Relaxed structures: TiAlNb2C4

Films of TiAlNb2C4 with (010) faces were cut to different thicknesses. Each has the bulk's composition, and bare surfaces. Indices refer to the conventional cell of the ordered crystal (C2/m). On the hexagonal axes of the simpler crystal in which Al and Ti aren't told apart, (010) is of the type {11-20}. The in-plane lattice was held at the bulk's, and all atoms relaxed.

TiAlNb2C4 (C2/m), relaxed in PBEsol:
{"group": "C2/m", "cell": {"a": 10.184, "b": 3.09, "c": 5.363, "beta": 99.81}, "sites": [["Al", "2b", 0, 0.5, 0], ["C", "4i", 0.1216, 0, 0.8747], ["C", "4i", 0.1225, 0.5, 0.3748], ["Nb", "4i", 0.2487, 0, 0.2489], ["Ti", "2c", 0, 0, 0.5]]}

TiAlNb2C4 (C2/m), relaxed in r2SCAN+SOC:
{"group": "C2/m", "cell": {"a": 10.249, "b": 3.108, "c": 5.397, "beta": 99.81}, "sites": [["Al", "2b", 0, 0.5, 0], ["C", "4i", 0.1217, 0, 0.8754], ["C", "4i", 0.1226, 0.5, 0.3743], ["Nb", "4i", 0.2486, 0, 0.2485], ["Ti", "2c", 0, 0, 0.5]]}

The (010) surface of TiAlNb2C4 (C2/m), 4.6 Å film, relaxed in r2SCAN:
24
Lattice="5.397 0.0002 0 -1.7456 10.0981 0 0 0 16.0912" pbc="T T F"
C 1.788 1.237 6.487
C -0.007 3.776 6.47
C 3.658 6.323 6.47
C 1.863 8.861 6.487
Nb 3.541 2.549 6.591
Nb 0.11 7.549 6.591
Al 0 0 6.699
Ti 1.826 5.049 6.657
Ti 2.699 0 8.046
C 4.426 1.303 8.046
Nb 0.832 2.537 8.046
C 2.671 3.802 8.046
Al -0.873 5.049 8.046
C 0.98 6.296 8.046
Nb 2.819 7.562 8.046
C -0.775 8.795 8.046
Al 0 0 9.392
Ti 1.826 5.049 9.434
Nb 3.541 2.549 9.5
Nb 0.11 7.549 9.5
C 1.788 1.237 9.604
C -0.007 3.776 9.621
C 3.658 6.323 9.621
C 1.863 8.861 9.604

The (010) surface of TiAlNb2C4 (C2/m), 4.6 Å film, relaxed in PBEsol:
24
Lattice="5.3632 0 0 -1.7351 10.0352 0 0 0 16.0912" pbc="T T F"
C 1.785 1.232 6.49
C 0.007 3.76 6.469
C 3.621 6.275 6.469
C 1.843 8.803 6.49
Nb 3.518 2.532 6.597
Nb 0.11 7.503 6.597
Al 0 0 6.693
Ti 1.814 5.018 6.659
Ti 2.682 0 8.046
C 4.395 1.299 8.046
Nb 0.835 2.523 8.045
C 2.665 3.776 8.046
Al -0.868 5.018 8.046
C 0.963 6.26 8.046
Nb 2.793 7.512 8.046
C -0.767 8.736 8.046
Al 0 0 9.398
Ti 1.814 5.017 9.433
Nb 3.518 2.532 9.494
Nb 0.11 7.503 9.494
C 1.785 1.232 9.601
C 0.007 3.76 9.622
C 3.621 6.275 9.622
C 1.843 8.803 9.601

The (010) surface of TiAlNb2C4 (C2/m), 4.6 Å film, relaxed in r2SCAN+SOC:
24
Lattice="5.3965 -0.0003 0 -1.7464 10.1018 0 0 0 16.0912" pbc="T T F"
C 1.787 1.237 6.488
C -0.009 3.776 6.47
C 3.659 6.325 6.47
C 1.863 8.864 6.488
Nb 3.543 2.55 6.591
Nb 0.107 7.551 6.591
Al 0 0 6.699
Ti 1.825 5.051 6.657
Ti 2.698 0 8.046
C 4.426 1.304 8.046
Nb 0.833 2.537 8.046
C 2.672 3.803 8.046
Al -0.873 5.051 8.046
C 0.978 6.298 8.046
Nb 2.817 7.565 8.046
C -0.776 8.798 8.046
Al 0 0 9.392
Ti 1.825 5.051 9.434
Nb 3.543 2.55 9.5
Nb 0.107 7.551 9.5
C 1.787 1.237 9.603
C -0.009 3.776 9.621
C 3.659 6.325 9.621
C 1.863 8.864 9.603

The (010) surface of TiAlNb2C4 (C2/m), 6.2 Å film, relaxed in r2SCAN:
32
Lattice="5.397 0.0002 0 -1.7456 10.0981 0 0 0 17.6359" pbc="T T F"
C 0.012 3.758 6.462
C 3.639 6.34 6.462
C 1.821 1.232 6.563
Nb 3.637 2.518 6.636
Ti 1.826 5.049 6.649
Nb 0.014 7.58 6.636
C 1.831 8.866 6.563
Al 0 0 6.808
Al -0.873 5.049 7.776
Nb 0.909 2.539 7.871
Nb 2.742 7.559 7.871
Ti 2.699 0 7.954
C 4.454 1.308 7.995
C 2.734 3.818 7.952
C 0.918 6.281 7.952
C -0.803 8.791 7.995
C 0.07 3.742 9.641
C 3.582 6.357 9.641
C 1.79 1.232 9.684
Ti 1.826 5.049 9.682
C 1.861 8.867 9.684
Nb 3.615 2.51 9.765
Nb 0.037 7.588 9.765
Al 0 0 9.86
Al -0.873 5.049 10.828
Ti 2.699 0 10.987
Nb 0.887 2.531 11
Nb 2.765 7.567 11
C 2.703 3.817 11.073
C 0.948 6.281 11.073
C 4.512 1.291 11.174
C -0.861 8.807 11.174

The (010) surface of TiAlNb2C4 (C2/m), 6.2 Å film, relaxed in PBEsol:
32
Lattice="5.3632 0 0 -1.7351 10.0352 0 0 0 17.6359" pbc="T T F"
C 0.013 3.749 6.483
C 3.615 6.287 6.483
C 1.828 1.239 6.556
C 1.8 8.797 6.556
Nb 3.616 2.504 6.654
Ti 1.814 5.018 6.667
Nb 0.012 7.531 6.654
Al 0 0 6.782
Nb 0.909 2.522 7.895
Al -0.868 5.018 7.861
Nb 2.719 7.513 7.895
Ti 2.682 0 7.971
C 4.434 1.289 8.018
C 2.716 3.792 7.989
C 0.912 6.243 7.989
C -0.806 8.747 8.018
C 1.78 1.226 9.647
C 0.062 3.729 9.618
C 3.566 6.306 9.618
C 1.848 8.809 9.647
Nb 3.587 2.496 9.741
Ti 1.814 5.018 9.665
Nb 0.041 7.539 9.741
Al 0 0 9.775
Al -0.868 5.018 10.854
Ti 2.682 0 10.969
Nb 0.88 2.513 10.982
Nb 2.748 7.522 10.982
C 2.668 3.779 11.08
C 0.961 6.256 11.08
C 4.483 1.269 11.153
C -0.855 8.766 11.153

The (010) surface of TiAlNb2C4 (C2/m), 6.2 Å film, relaxed in r2SCAN+SOC:
32
Lattice="5.3965 -0.0003 0 -1.7464 10.1018 0 0 0 17.6359" pbc="T T F"
C 0.012 3.759 6.462
C 3.638 6.343 6.462
C 1.821 1.233 6.563
Nb 3.636 2.518 6.635
Ti 1.825 5.051 6.649
Nb 0.014 7.583 6.635
C 1.829 8.869 6.563
Al 0 0 6.809
Al -0.873 5.051 7.775
Nb 0.909 2.54 7.871
Nb 2.741 7.562 7.871
Ti 2.698 0 7.954
C 4.454 1.308 7.995
C 2.733 3.819 7.952
C 0.917 6.283 7.952
C -0.804 8.794 7.995
C 0.07 3.743 9.641
C 3.581 6.359 9.641
C 1.79 1.232 9.684
Ti 1.825 5.051 9.682
C 1.86 8.87 9.684
Nb 3.614 2.511 9.765
Nb 0.036 7.591 9.765
Al 0 0 9.861
Al -0.873 5.051 10.827
Ti 2.698 0 10.987
Nb 0.887 2.532 11.001
Nb 2.763 7.569 11.001
C 2.702 3.818 11.073
C 0.948 6.283 11.073
C 4.511 1.292 11.174
C -0.861 8.81 11.174

The (010) surface of TiAlNb2C4 (C2/m), 7.7 Å film, relaxed in r2SCAN:
40
Lattice="5.397 0.0002 0 -1.7456 10.0981 0 0 0 19.1807" pbc="T T F"
C 1.844 1.268 6.463
C 0.026 3.792 6.48
C 3.625 6.306 6.48
C 1.807 8.831 6.463
Nb 3.536 2.49 6.61
Nb 0.115 7.608 6.61
Al 0 0 6.732
Ti 1.826 5.049 6.652
Ti 2.699 0 8.021
C 4.457 1.268 7.996
Nb 0.83 2.563 7.964
C 2.697 3.808 7.995
Al -0.873 5.049 7.968
C 0.954 6.29 7.995
Nb 2.821 7.535 7.964
C -0.806 8.831 7.996
Al 0 0 9.59
C 1.76 1.217 9.59
Nb 3.537 2.547 9.59
C 0.003 3.819 9.59
Ti 1.826 5.049 9.59
C 3.649 6.279 9.59
Nb 0.114 7.552 9.59
C 1.891 8.882 9.59
Ti 2.699 0 11.16
C 4.457 1.268 11.184
Nb 0.83 2.563 11.217
C 2.697 3.808 11.186
Al -0.873 5.049 11.213
C 0.954 6.29 11.186
Nb 2.821 7.535 11.217
C -0.806 8.831 11.184
Al 0 0 12.449
Ti 1.826 5.049 12.529
Nb 3.536 2.49 12.57
Nb 0.115 7.608 12.57
C 1.844 1.268 12.718
C 0.026 3.792 12.701
C 3.625 6.306 12.701
C 1.807 8.831 12.718

The (010) surface of TiAlNb2C4 (C2/m), 7.7 Å film, relaxed in PBEsol:
40
Lattice="5.3632 0 0 -1.7351 10.0352 0 0 0 19.1807" pbc="T T F"
C 1.836 1.256 6.473
C 0.021 3.761 6.484
C 3.607 6.274 6.484
C 1.792 8.779 6.473
Nb 3.542 2.483 6.631
Nb 0.086 7.552 6.631
Al 0 0 6.72
Ti 1.814 5.018 6.663
Ti 2.682 0 8.037
C 4.435 1.257 8.016
Nb 0.849 2.535 7.991
C 2.686 3.788 8.011
Al -0.868 5.018 7.982
C 0.942 6.247 8.011
Nb 2.779 7.5 7.991
C -0.807 8.778 8.016
Al 0 0 9.59
C 1.757 1.211 9.59
Nb 3.535 2.53 9.59
C 0.011 3.793 9.59
Ti 1.814 5.018 9.59
C 3.617 6.242 9.59
Nb 0.093 7.505 9.59
C 1.871 8.824 9.59
Ti 2.682 0 11.143
C 4.435 1.257 11.165
Nb 0.849 2.535 11.189
C 2.686 3.788 11.17
Al -0.868 5.018 11.199
C 0.942 6.247 11.17
Nb 2.779 7.5 11.189
C -0.807 8.778 11.165
Al 0 0 12.461
Ti 1.814 5.018 12.517
Nb 3.542 2.483 12.55
Nb 0.086 7.552 12.55
C 1.836 1.256 12.708
C 0.021 3.761 12.697
C 3.607 6.274 12.697
C 1.792 8.779 12.708

The (010) surface of TiAlNb2C4 (C2/m), 7.7 Å film, relaxed in r2SCAN+SOC:
40
Lattice="5.3965 -0.0003 0 -1.7464 10.1018 0 0 0 19.1807" pbc="T T F"
C 1.842 1.267 6.463
C 0.028 3.795 6.479
C 3.622 6.307 6.479
C 1.809 8.835 6.463
Nb 3.531 2.488 6.61
Nb 0.119 7.614 6.61
Al 0 0 6.732
Ti 1.825 5.051 6.652
Ti 2.698 0 8.023
C 4.456 1.268 7.996
Nb 0.828 2.567 7.965
C 2.697 3.809 7.996
Al -0.873 5.051 7.97
C 0.954 6.293 7.996
Nb 2.822 7.535 7.965
C -0.805 8.833 7.996
Al 0 0 9.59
C 1.759 1.216 9.59
Nb 3.535 2.547 9.59
C 0.002 3.82 9.59
Ti 1.825 5.051 9.59
C 3.648 6.281 9.59
Nb 0.115 7.554 9.59
C 1.891 8.886 9.59
Ti 2.698 0 11.157
C 4.456 1.268 11.184
Nb 0.828 2.567 11.215
C 2.697 3.809 11.185
Al -0.873 5.051 11.211
C 0.954 6.293 11.185
Nb 2.822 7.535 11.215
C -0.805 8.833 11.184
Al 0 0 12.449
Ti 1.825 5.051 12.528
Nb 3.531 2.488 12.57
Nb 0.119 7.614 12.57
C 1.842 1.267 12.718
C 0.028 3.795 12.702
C 3.622 6.307 12.702
C 1.809 8.835 12.718
